Relaxed structures: CsPbBr3

A uniaxial stress strained CsPbBr3 along [111]. Positive strain is tensile. Indices refer to the conventional cell of the ordered crystal (Pm-3m). The atoms and the rest of the lattice relaxed, so that the only stress is the imposed one.

CsPbBr3 (Pm-3m), unstable to distortion according to a learned potential, relaxed in PBE+D3(BJ) (CP2K):
{"group": "Pm-3m", "cell": {"a": 5.954}, "sites": [["Br", "3c", 0, 0.5, 0.5], ["Cs", "1a", 0, 0, 0], ["Pb", "1b", 0.5, 0.5, 0.5]]}

CsPbBr3 (Pm-3m), -0.8% uniaxial strain along [111], relaxed in PBEsol (GPAW):
{"group": "R-3m", "cell": {"a": 8.341, "c": 10.101}, "sites": [["Br", "9e", 0, 0.5, 0], ["Cs", "3a", 0, 0, 0], ["Pb", "3b", 0, 0, 0.5]]}

CsPbBr3 (Pm-3m), -0.8% uniaxial strain along [111], relaxed in PBE+D3(BJ) (CP2K):
{"group": "R-3m", "cell": {"a": 8.446, "c": 10.23}, "sites": [["Br", "9e", 0, 0.5, 0], ["Cs", "3a", 0, 0, 0], ["Pb", "3b", 0, 0, 0.5]]}

CsPbBr3 (Pm-3m), -1.6% uniaxial strain along [111], relaxed in PBEsol (GPAW):
{"group": "R-3m", "cell": {"a": 8.369, "c": 10.019}, "sites": [["Br", "9e", 0, 0.5, 0], ["Cs", "3a", 0, 0, 0], ["Pb", "3b", 0, 0, 0.5]]}

CsPbBr3 (Pm-3m), -1.6% uniaxial strain along [111], relaxed in PBE+D3(BJ) (CP2K):
{"group": "R-3m", "cell": {"a": 8.473, "c": 10.147}, "sites": [["Br", "9e", 0, 0.5, 0], ["Cs", "3a", 0, 0, 0], ["Pb", "3b", 0, 0, 0.5]]}

CsPbBr3 (Pm-3m), -2.4% uniaxial strain along [111], relaxed in PBEsol (GPAW):
{"group": "R-3m", "cell": {"a": 8.396, "c": 9.938}, "sites": [["Br", "9e", 0, 0.5, 0], ["Cs", "3a", 0, 0, 0], ["Pb", "3b", 0, 0, 0.5]]}

CsPbBr3 (Pm-3m), -2.4% uniaxial strain along [111], relaxed in LDA (VASP):
{"group": "R-3m", "cell": {"a": 8.271, "c": 9.785}, "sites": [["Br", "9e", 0, 0.5, 0], ["Cs", "3a", 0, 0, 0], ["Pb", "3b", 0, 0, 0.5]]}

CsPbBr3 (Pm-3m), -2.4% uniaxial strain along [111], relaxed in r2SCAN (VASP):
{"group": "R-3m", "cell": {"a": 8.486, "c": 10.048}, "sites": [["Br", "9e", 0, 0.5, 0], ["Cs", "3a", 0, 0, 0], ["Pb", "3b", 0, 0, 0.5]]}

CsPbBr3 (Pm-3m), -2.4% uniaxial strain along [111], relaxed in PBE+D3(BJ) (CP2K):
{"group": "R-3m", "cell": {"a": 8.5, "c": 10.065}, "sites": [["Br", "9e", 0, 0.5, 0], ["Cs", "3a", 0, 0, 0], ["Pb", "3b", 0, 0, 0.5]]}

CsPbBr3 (Pm-3m), -2.4% uniaxial strain along [111], other dimensions held, relaxed in PBEsol (GPAW):
{"group": "R-3m", "cell": {"a": 8.314, "c": 9.938}, "sites": [["Br", "9e", 0, 0.5, 0], ["Cs", "3a", 0, 0, 0], ["Pb", "3b", 0, 0, 0.5]]}

CsPbBr3 (Pm-3m), -2.4% uniaxial strain along [111], other dimensions held, relaxed in PBE+D3(BJ) (CP2K):
{"group": "R-3m", "cell": {"a": 8.42, "c": 10.065}, "sites": [["Br", "9e", 0, 0.5, 0], ["Cs", "3a", 0, 0, 0], ["Pb", "3b", 0, 0, 0.5]]}
